Relaxed structures: CuGaO2

Films of CuGaO2 with (10-10) faces were cut to different thicknesses. Each has the bulk's composition, and bare surfaces. The in-plane lattice was held at the bulk's, and all atoms relaxed.

CuGaO2 (R-3m), relaxed in r2SCAN+D4:
{"group": "R-3m", "cell": {"a": 2.954, "c": 17.12}, "sites": [["Cu", "3a", 0, 0, 0], ["Ga", "3b", 0, 0, 0.5], ["O", "6c", 0, 0, 0.1078]]}

The (10-10) surface of CuGaO2 (R-3m), 4.3 Å film, relaxed in r2SCAN:
20
Lattice="2.9659 0 0 0 17.1487 0 0 0 16.43" pbc="T T F"
O 1.483 3.826 6.462
Ga 1.483 14.422 6.574
Cu 1.483 5.677 6.695
O 1.483 7.387 6.694
Ga 0 3.034 7.302
O 0 13.294 7.332
O 0 9.656 7.441
Cu 0 11.407 7.596
O 1.483 1.823 8.012
Cu 1.483 0 8.215
Ga 1.483 8.574 8.215
O 1.483 15.326 8.418
Cu 0 5.741 8.834
O 0 7.493 8.989
O 0 3.855 9.098
Ga 0 14.115 9.128
O 1.483 9.762 9.736
Cu 1.483 11.472 9.735
Ga 1.483 2.727 9.856
O 1.483 13.323 9.968

The (10-10) surface of CuGaO2 (R-3m), 4.3 Å film, relaxed in PBEsol:
20
Lattice="2.9704 0 0 0 17.1099 0 0 0 16.43" pbc="T T F"
O 1.485 3.828 6.42
Ga 1.485 14.43 6.608
Cu 1.485 5.665 6.68
O 1.485 7.375 6.677
Ga 0 3.033 7.27
O 0 13.272 7.348
O 0 9.65 7.464
Cu 0 11.404 7.617
O 1.485 1.804 7.951
Cu 1.485 0 8.215
Ga 1.485 8.555 8.215
O 1.485 15.306 8.479
Cu 0 5.706 8.813
O 0 7.46 8.966
O 0 3.838 9.082
Ga 0 14.077 9.16
Ga 1.485 2.68 9.822
O 1.485 9.735 9.753
Cu 1.485 11.445 9.75
O 1.485 13.282 10.01

The (10-10) surface of CuGaO2 (R-3m), 4.3 Å film, relaxed in r2SCAN+D4:
20
Lattice="2.954 0 0 0 17.1194 0 0 0 16.43" pbc="T T F"
O 1.477 3.823 6.455
Ga 1.477 14.406 6.58
Cu 1.477 5.671 6.691
O 1.477 7.38 6.689
Ga 0 3.028 7.296
O 0 13.275 7.336
O 0 9.642 7.442
Cu 0 11.392 7.594
O 1.477 1.818 8.002
Cu 1.477 0 8.215
Ga 1.477 8.56 8.215
O 1.477 15.301 8.428
Cu 0 5.728 8.836
O 0 7.478 8.988
O 0 3.844 9.094
Ga 0 14.092 9.134
O 1.477 9.739 9.741
Cu 1.477 11.448 9.739
Ga 1.477 2.713 9.85
O 1.477 13.297 9.975

The (10-10) surface of CuGaO2 (R-3m), 5.1 Å film, relaxed in r2SCAN:
24
Lattice="2.9659 0 0 0 17.1487 0 0 0 17.2874" pbc="T T F"
O 1.483 7.195 5.692
Cu 1.483 5.458 6.107
O 1.483 3.643 6.407
O 0 13.21 7.022
Ga 1.483 8.115 7.15
Cu 0 11.358 7.201
Ga 0 3.01 7.362
O 0 9.557 7.461
Ga 1.483 13.758 7.922
O 1.483 1.852 8.158
Cu 1.483 0.061 8.478
O 0 7.459 8.528
Cu 0 5.655 8.81
O 1.483 15.406 8.759
O 0 3.864 9.129
Ga 0 9.107 9.365
O 1.483 13.308 9.827
Ga 1.483 2.706 9.926
Cu 1.483 11.507 10.087
Ga 0 14.749 10.137
O 1.483 9.655 10.265
O 0 2.073 10.88
Cu 0 0.259 11.181
O 0 15.67 11.596

The (10-10) surface of CuGaO2 (R-3m), 5.1 Å film, relaxed in PBEsol:
24
Lattice="2.9704 0 0 0 17.1099 0 0 0 17.2874" pbc="T T F"
O 1.485 7.167 5.691
Cu 1.485 5.446 6.138
O 1.485 3.633 6.39
O 0 13.182 6.988
Ga 1.485 8.091 7.167
Cu 0 11.345 7.227
Ga 0 3.008 7.361
O 0 9.546 7.459
Ga 1.485 13.709 7.92
O 1.485 1.844 8.152
Cu 1.485 0.066 8.511
O 0 7.439 8.523
Cu 0 5.638 8.776
O 1.485 15.374 8.764
O 0 3.859 9.135
Ga 0 9.105 9.368
O 1.485 13.267 9.829
Ga 1.485 2.695 9.926
Cu 1.485 11.468 10.06
Ga 0 14.722 10.12
O 1.485 9.631 10.299
O 0 2.07 10.898
Cu 0 0.257 11.149
O 0 15.646 11.596

The (10-10) surface of CuGaO2 (R-3m), 5.1 Å film, relaxed in r2SCAN+D4:
24
Lattice="2.954 0 0 0 17.1194 0 0 0 17.2874" pbc="T T F"
O 1.477 7.192 5.697
Cu 1.477 5.456 6.111
O 1.477 3.642 6.407
O 0 13.186 7.007
Ga 1.477 8.106 7.158
Cu 0 11.338 7.205
Ga 0 3.005 7.362
O 0 9.54 7.474
Ga 1.477 13.739 7.91
O 1.477 1.85 8.155
Cu 1.477 0.062 8.468
O 0 7.444 8.538
O 1.477 15.382 8.749
Cu 0 5.645 8.819
O 0 3.856 9.132
Ga 0 9.087 9.378
O 1.477 13.285 9.814
Ga 1.477 2.702 9.925
Cu 1.477 11.488 10.082
Ga 0 14.72 10.129
O 1.477 9.64 10.281
O 0 2.064 10.88
Cu 0 0.251 11.176
O 0 15.634 11.59

The (10-10) surface of CuGaO2 (R-3m), 6.0 Å film, relaxed in r2SCAN:
28
Lattice="2.9659 0 0 0 17.1487 0 0 0 18.1449" pbc="T T F"
O 1.483 7.325 6.481
Ga 1.483 14.273 6.469
O 1.483 3.826 6.58
Cu 1.483 5.614 6.648
Ga 0 2.945 7.448
O 0 13.255 7.358
O 0 9.642 7.561
Cu 0 11.42 7.59
O 1.483 1.76 7.895
Ga 1.483 8.5 7.889
O 1.483 15.292 8.208
Cu 1.483 17.147 8.23
O 0 7.565 8.999
O 0 3.868 9.146
Cu 0 5.716 9.072
Ga 0 14.291 9.072
Cu 1.483 11.435 9.915
O 1.483 13.289 9.937
O 1.483 9.672 10.249
Ga 1.483 2.932 10.256
Cu 0 0.012 10.555
O 0 1.791 10.584
Ga 0 8.487 10.697
O 0 15.326 10.787
Cu 1.483 5.819 11.497
O 1.483 7.606 11.565
O 1.483 4.108 11.664
Ga 1.483 14.308 11.676

The (10-10) surface of CuGaO2 (R-3m), 6.0 Å film, relaxed in PBEsol:
28
Lattice="2.9704 0 0 0 17.1099 0 0 0 18.1449" pbc="T T F"
O 1.485 7.293 6.485
Ga 1.485 14.243 6.459
O 1.485 3.8 6.568
Cu 1.485 5.586 6.671
O 0 13.216 7.353
Ga 0 2.937 7.459
O 0 9.62 7.533
Cu 0 11.394 7.599
O 1.485 1.761 7.945
Ga 1.485 8.482 7.895
O 1.485 15.266 8.205
Cu 1.485 0 8.272
O 0 7.543 8.991
Cu 0 5.703 9.072
Ga 0 14.258 9.072
O 0 3.863 9.154
Cu 1.485 11.407 9.873
O 1.485 13.25 9.939
O 1.485 9.645 10.2
Ga 1.485 2.925 10.25
Cu 0 0.013 10.545
O 0 1.787 10.612
Ga 0 8.47 10.686
O 0 15.301 10.792
Cu 1.485 5.821 11.474
O 1.485 7.607 11.577
O 1.485 4.113 11.66
Ga 1.485 14.273 11.686

The (10-10) surface of CuGaO2 (R-3m), 6.0 Å film, relaxed in r2SCAN+D4:
28
Lattice="2.954 0 0 0 17.1194 0 0 0 18.1449" pbc="T T F"
O 1.477 7.32 6.488
Ga 1.477 14.261 6.47
O 1.477 3.824 6.577
Cu 1.477 5.61 6.653
Ga 0 2.942 7.444
O 0 13.238 7.355
O 0 9.632 7.571
Cu 0 11.407 7.591
O 1.477 1.76 7.894
Ga 1.477 8.489 7.899
Cu 1.477 0.001 8.234
O 1.477 15.27 8.212
O 0 7.552 9.003
O 0 3.861 9.142
Cu 0 5.706 9.072
Ga 0 14.266 9.072
Cu 1.477 11.412 9.911
O 1.477 13.263 9.933
Ga 1.477 2.924 10.246
O 1.477 9.653 10.25
Cu 0 0.006 10.554
O 0 1.781 10.574
Ga 0 8.471 10.701
O 0 15.294 10.79
Cu 1.477 5.803 11.492
O 1.477 7.589 11.568
O 1.477 4.093 11.657
Ga 1.477 14.271 11.675

The (10-10) surface of CuGaO2 (R-3m), 6.9 Å film, relaxed in r2SCAN:
32
Lattice="2.9659 0 0 0 17.1487 0 0 0 19.0024" pbc="T T F"
Ga 1.483 14.298 6.44
O 1.483 3.813 6.552
O 1.483 7.373 6.65
Cu 1.483 5.662 6.707
O 0 13.275 7.312
Ga 0 3.052 7.425
O 0 9.659 7.476
Cu 0 11.42 7.543
Ga 1.483 8.579 8.111
O 1.483 1.874 8.195
O 1.483 15.329 8.192
Cu 1.483 0.03 8.315
Ga 0 14.312 9.036
Cu 0 5.781 9.132
O 0 7.581 9.094
O 0 3.895 9.173
O 1.483 13.254 9.829
O 1.483 9.568 9.908
Cu 1.483 11.368 9.87
Ga 1.483 2.837 9.967
Cu 0 17.118 10.688
O 0 1.819 10.81
O 0 15.274 10.807
Ga 0 8.57 10.891
Cu 1.483 5.729 11.459
O 1.483 7.49 11.526
Ga 1.483 14.097 11.577
O 1.483 3.873 11.691
Cu 0 11.486 12.296
O 0 9.775 12.353
O 0 13.336 12.451
Ga 0 2.85 12.563

The (10-10) surface of CuGaO2 (R-3m), 6.9 Å film, relaxed in PBEsol:
32
Lattice="2.9704 0 0 0 17.1099 0 0 0 19.0024" pbc="T T F"
Ga 1.485 14.263 6.418
O 1.485 3.794 6.54
Cu 1.485 5.629 6.743
O 1.485 7.339 6.657
O 0 13.232 7.298
Ga 0 3.042 7.432
O 0 9.637 7.475
Cu 0 11.396 7.561
Ga 1.485 8.558 8.11
O 1.485 1.863 8.204
O 1.485 15.304 8.177
Cu 1.485 0.03 8.339
Ga 0 14.283 9.022
Cu 0 5.761 9.13
O 0 7.56 9.096
O 0 3.888 9.183
O 1.485 13.222 9.82
O 1.485 9.55 9.906
Cu 1.485 11.349 9.872
Ga 1.485 2.827 9.98
Cu 0 17.08 10.663
O 0 1.806 10.826
O 0 15.247 10.798
Ga 0 8.552 10.892
Cu 1.485 5.714 11.441
O 1.485 7.473 11.527
Ga 1.485 14.068 11.57
O 1.485 3.878 11.704
O 0 9.771 12.345
Cu 0 11.48 12.26
O 0 13.316 12.462
Ga 0 2.847 12.585

The (10-10) surface of CuGaO2 (R-3m), 6.9 Å film, relaxed in r2SCAN+D4:
32
Lattice="2.954 0 0 0 17.1194 0 0 0 19.0024" pbc="T T F"
Ga 1.477 14.28 6.446
O 1.477 3.806 6.548
Cu 1.477 5.653 6.709
O 1.477 7.363 6.65
O 0 13.254 7.318
Ga 0 3.043 7.423
O 0 9.644 7.478
Cu 0 11.402 7.55
Ga 1.477 8.564 8.113
O 1.477 1.87 8.193
O 1.477 15.305 8.199
Cu 1.477 0.031 8.318
Ga 0 14.286 9.04
Cu 0 5.77 9.13
O 0 7.567 9.094
O 0 3.889 9.169
O 1.477 13.23 9.834
O 1.477 9.552 9.908
Cu 1.477 11.349 9.872
Ga 1.477 2.833 9.962
Cu 0 17.089 10.684
O 0 1.815 10.803
O 0 15.249 10.81
Ga 0 8.556 10.889
Cu 1.477 5.717 11.452
O 1.477 7.476 11.524
Ga 1.477 14.076 11.58
O 1.477 3.865 11.685
Cu 0 11.466 12.293
O 0 9.757 12.352
O 0 13.313 12.454
Ga 0 2.839 12.557
